Relaxed structures: Pt2NiCu5

One point defect at a time was put into Pt2NiCu5: Pt-on-Ni antisite; Ni-on-Cu antisite (site 3 of 3); Cu-on-Pt antisite. The perfect cell has 32 atoms. Its lattice was held, and the atoms relaxed.

A neutral Pt-on-Ni antisite in Pt2NiCu5 (Pbam), 32-atom cell, relaxed in r2SCAN:
{"group": "C2/m", "cell": {"a": 10.429, "b": 7.274, "c": 10.433, "beta": 90.0}, "sites": [["Cu", "2c", 0, 0, 0.5], ["Cu", "2d", 0, 0.5, 0.5], ["Cu", "4i", 0, 0.5, 0.748], ["Cu", "4i", 0.0039, 0, 0.2523], ["Cu", "4i", 0.2458, 0, 0.7462], ["Cu", "4i", 0.2493, 0.5, 0.996], ["Cu", "4i", 0.2497, 0.5, 0.7473], ["Cu", "8j", 0.1237, 0.2554, 0.8736], ["Cu", "8j", 0.1255, 0.2511, 0.3762], ["Ni", "2b", 0, 0.5, 0], ["Ni", "4i", 0.2495, 0, 0.4992], ["Pt", "2a", 0, 0, 0], ["Pt", "8j", 0.1254, 0.2502, 0.623], ["Pt", "8j", 0.1283, 0.2594, 0.128]]}

A neutral Pt-on-Ni antisite in Pt2NiCu5 (Pbam), 32-atom cell, relaxed in PBEsol:
{"group": "C2/m", "cell": {"a": 10.373, "b": 7.251, "c": 10.383, "beta": 90.0}, "sites": [["Cu", "2c", 0, 0, 0.5], ["Cu", "2d", 0, 0.5, 0.5], ["Cu", "4i", 0.0004, 0.5, 0.2518], ["Cu", "4i", 0.004, 0, 0.2523], ["Cu", "4i", 0.2454, 0, 0.7464], ["Cu", "4i", 0.2493, 0.5, 0.9964], ["Cu", "4i", 0.2494, 0.5, 0.7474], ["Cu", "8j", 0.1235, 0.2552, 0.8737], ["Cu", "8j", 0.1259, 0.2512, 0.3763], ["Ni", "2b", 0, 0.5, 0], ["Ni", "4i", 0.2495, 0, 0.4993], ["Pt", "2a", 0, 0, 0], ["Pt", "8j", 0.125, 0.2503, 0.6233], ["Pt", "8j", 0.1284, 0.2588, 0.128]]}

A neutral Pt-on-Ni antisite in Pt2NiCu5 (Pbam), 32-atom cell, relaxed in r2SCAN+rVV10:
{"group": "C2/m", "cell": {"a": 10.386, "b": 7.246, "c": 10.39, "beta": 90.0}, "sites": [["Cu", "2c", 0, 0, 0.5], ["Cu", "2d", 0, 0.5, 0.5], ["Cu", "4i", 0.0001, 0.5, 0.2521], ["Cu", "4i", 0.004, 0, 0.2524], ["Cu", "4i", 0.2456, 0, 0.7463], ["Cu", "4i", 0.2493, 0.5, 0.996], ["Cu", "4i", 0.2497, 0.5, 0.7474], ["Cu", "8j", 0.1236, 0.2555, 0.8736], ["Cu", "8j", 0.1256, 0.2512, 0.3762], ["Ni", "2b", 0, 0.5, 0], ["Ni", "4i", 0.2495, 0, 0.4992], ["Pt", "2a", 0, 0, 0], ["Pt", "8j", 0.1254, 0.2502, 0.6231], ["Pt", "8j", 0.1284, 0.2594, 0.128]]}

A neutral Ni-on-Cu antisite (site 3 of 3) in Pt2NiCu5 (Pbam), 32-atom cell, relaxed in r2SCAN:
32
Lattice="-5.2143 0 -3.6371 5.2143 0 -3.6371 0 -10.4325 0" pbc="T T T"
Ni 0.002 -10.428 -7.268
Cu -1.324 -9.122 -5.456
Pt 1.278 -9.129 -5.456
Pt -1.316 -6.503 -5.456
Ni 1.293 -6.522 -5.456
Cu -1.29 -3.908 -5.456
Pt 1.328 -3.94 -5.456
Pt -1.283 -1.289 -5.456
Cu 1.32 -1.308 -5.456
Cu -2.608 -10.43 -3.633
Ni 0.002 -10.428 -3.643
Cu 2.606 -10.43 -3.641
Cu -2.629 -7.804 -3.635
Cu -0.011 -7.827 -3.64
Cu 2.585 -7.804 -3.639
Cu 5.203 -7.827 -3.634
Cu -5.211 -5.224 -3.636
Ni -2.621 -5.233 -3.632
Cu 0.003 -5.224 -3.638
Ni 2.593 -5.233 -3.642
Cu -5.194 -2.595 -3.633
Cu -2.59 -2.626 -3.632
Cu 0.02 -2.595 -3.641
Cu 2.624 -2.626 -3.642
Cu -1.317 -9.123 -1.819
Pt 1.278 -9.144 -1.819
Pt -1.334 -6.506 -1.819
Cu 1.29 -6.527 -1.819
Cu -1.283 -3.906 -1.819
Pt 1.329 -3.929 -1.819
Pt -1.276 -1.287 -1.819
Cu 1.32 -1.309 -1.819

A neutral Ni-on-Cu antisite (site 3 of 3) in Pt2NiCu5 (Pbam), 32-atom cell, relaxed in PBEsol:
32
Lattice="-5.1864 0 -3.6256 5.1864 0 -3.6256 0 -10.3827 0" pbc="T T T"
Ni 0.002 -10.379 -7.246
Cu -1.312 -9.081 -5.438
Pt 1.276 -9.084 -5.438
Pt -1.305 -6.474 -5.438
Ni 1.292 -6.488 -5.438
Cu -1.288 -3.892 -5.438
Pt 1.315 -3.918 -5.438
Pt -1.282 -1.286 -5.438
Cu 1.308 -1.299 -5.438
Cu -2.595 -10.38 -3.622
Ni 0.002 -10.379 -3.631
Cu 2.592 -10.38 -3.629
Cu -2.61 -7.767 -3.623
Cu -0.006 -7.79 -3.629
Cu 2.577 -7.767 -3.628
Cu 5.18 -7.79 -3.623
Cu -5.183 -5.199 -3.625
Ni -2.606 -5.208 -3.62
Cu 0.003 -5.199 -3.627
Ni 2.58 -5.208 -3.632
Cu -5.172 -2.582 -3.622
Cu -2.582 -2.614 -3.621
Cu 0.014 -2.582 -3.629
Cu 2.605 -2.614 -3.631
Cu -1.305 -9.081 -1.813
Pt 1.277 -9.098 -1.813
Pt -1.32 -6.477 -1.813
Cu 1.288 -6.494 -1.813
Cu -1.281 -3.889 -1.813
Pt 1.317 -3.907 -1.813
Pt -1.275 -1.284 -1.813
Cu 1.308 -1.301 -1.813

A neutral Ni-on-Cu antisite (site 3 of 3) in Pt2NiCu5 (Pbam), 32-atom cell, relaxed in r2SCAN+rVV10:
32
Lattice="-5.1929 0 -3.6229 5.1929 0 -3.6229 0 -10.3904 0" pbc="T T T"
Ni 0.002 -10.386 -7.24
Cu -1.317 -9.085 -5.434
Pt 1.274 -9.092 -5.434
Pt -1.31 -6.477 -5.434
Ni 1.289 -6.495 -5.434
Cu -1.286 -3.892 -5.434
Pt 1.32 -3.923 -5.434
Pt -1.279 -1.285 -5.434
Cu 1.314 -1.302 -5.434
Cu -2.598 -10.388 -3.619
Ni 0.002 -10.386 -3.629
Cu 2.595 -10.388 -3.627
Cu -2.617 -7.773 -3.621
Cu -0.01 -7.795 -3.625
Cu 2.576 -7.773 -3.625
Cu 5.183 -7.795 -3.621
Cu -5.19 -5.202 -3.623
Ni -2.61 -5.212 -3.618
Cu 0.003 -5.202 -3.623
Ni 2.583 -5.212 -3.628
Cu -5.174 -2.585 -3.619
Cu -2.581 -2.615 -3.618
Cu 0.019 -2.585 -3.627
Cu 2.612 -2.615 -3.628
Cu -1.31 -9.086 -1.811
Pt 1.274 -9.107 -1.811
Pt -1.327 -6.48 -1.811
Cu 1.285 -6.5 -1.811
Cu -1.279 -3.89 -1.811
Pt 1.322 -3.912 -1.811
Pt -1.272 -1.283 -1.811
Cu 1.314 -1.304 -1.811

A neutral Cu-on-Pt antisite in Pt2NiCu5 (Pbam), 32-atom cell, relaxed in r2SCAN:
32
Lattice="-5.2143 0 -3.6371 5.2143 0 -3.6371 0 -10.4325 0" pbc="T T T"
Ni 0.012 -10.408 -7.254
Cu 0.002 -5.226 -7.271
Cu 0.013 -7.867 -7.25
Cu -1.275 -9.131 -5.456
Cu 1.291 -9.141 -5.456
Cu 1.296 -6.553 -5.456
Pt -1.317 -6.528 -5.456
Cu -1.297 -3.912 -5.456
Pt 1.319 -3.924 -5.456
Pt -1.292 -1.274 -5.456
Cu 1.302 -1.259 -5.456
Ni 0.012 -10.408 -3.657
Cu 2.588 -10.405 -3.663
Cu 0.013 -7.867 -3.662
Cu 2.587 -7.835 -3.666
Cu -2.626 -10.405 -3.611
Cu -2.627 -7.835 -3.609
Ni -2.609 -5.229 -3.635
Cu 0.002 -5.226 -3.64
Ni 2.605 -5.229 -3.639
Cu -5.209 -2.584 -3.635
Cu -2.605 -2.612 -3.634
Cu 0.006 -2.584 -3.639
Cu 2.609 -2.612 -3.641
Cu -1.325 -9.126 -1.819
Pt 1.296 -9.14 -1.819
Pt -1.318 -6.521 -1.819
Cu 1.299 -6.532 -1.819
Cu -1.294 -3.911 -1.819
Pt 1.32 -3.927 -1.819
Pt -1.299 -1.278 -1.819
Cu 1.305 -1.299 -1.819

A neutral Cu-on-Pt antisite in Pt2NiCu5 (Pbam), 32-atom cell, relaxed in PBEsol:
32
Lattice="-5.1864 0 -3.6256 5.1864 0 -3.6256 0 -10.3827 0" pbc="T T T"
Ni 0.011 -10.36 -7.232
Cu 0.016 -7.828 -7.228
Cu 0.002 -5.201 -7.247
Cu 0.002 -2.572 -7.249
Cu -1.268 -9.088 -5.438
Cu 1.288 -9.096 -5.438
Pt -1.306 -6.497 -5.438
Cu 1.293 -6.519 -5.438
Cu -1.294 -3.894 -5.438
Pt 1.308 -3.903 -5.438
Pt -1.288 -1.271 -5.438
Cu 1.293 -1.254 -5.438
Cu 2.576 -10.356 -3.65
Cu 2.578 -7.796 -3.653
Cu -2.611 -10.356 -3.601
Ni 0.011 -10.36 -3.645
Cu -2.608 -7.796 -3.599
Cu 0.016 -7.828 -3.649
Ni -2.595 -5.203 -3.623
Cu 0.002 -5.201 -3.629
Ni 2.592 -5.203 -3.628
Cu -2.595 -2.6 -3.622
Cu 0.002 -2.572 -3.628
Cu 2.592 -2.6 -3.629
Cu -1.315 -9.083 -1.813
Pt 1.292 -9.094 -1.813
Pt -1.305 -6.491 -1.813
Cu 1.296 -6.499 -1.813
Cu -1.292 -3.894 -1.813
Pt 1.309 -3.906 -1.813
Pt -1.294 -1.274 -1.813
Cu 1.295 -1.291 -1.813

A neutral Cu-on-Pt antisite in Pt2NiCu5 (Pbam), 32-atom cell, relaxed in r2SCAN+rVV10:
32
Lattice="-5.1929 0 -3.6229 5.1929 0 -3.6229 0 -10.3904 0" pbc="T T T"
Ni 0.012 -10.366 -7.225
Cu 0.013 -7.835 -7.221
Cu 0.002 -5.205 -7.242
Cu -1.27 -9.094 -5.434
Cu 1.287 -9.104 -5.434
Pt -1.312 -6.501 -5.434
Cu 1.291 -6.528 -5.434
Cu -1.292 -3.896 -5.434
Pt 1.313 -3.908 -5.434
Pt -1.288 -1.27 -5.434
Cu 1.297 -1.254 -5.434
Cu 2.576 -7.804 -3.652
Cu -2.615 -10.362 -3.596
Ni 0.012 -10.366 -3.644
Cu 2.577 -10.362 -3.65
Cu -2.617 -7.804 -3.594
Cu 0.013 -7.835 -3.648
Ni -2.598 -5.207 -3.621
Cu 0.002 -5.205 -3.627
Ni 2.595 -5.207 -3.625
Cu -5.187 -2.574 -3.62
Cu -2.594 -2.601 -3.619
Cu 0.006 -2.574 -3.626
Cu 2.599 -2.601 -3.627
Cu -1.321 -9.089 -1.811
Pt 1.29 -9.103 -1.811
Pt -1.311 -6.495 -1.811
Cu 1.293 -6.506 -1.811
Cu -1.289 -3.895 -1.811
Pt 1.315 -3.91 -1.811
Pt -1.292 -1.273 -1.811
Cu 1.3 -1.293 -1.811
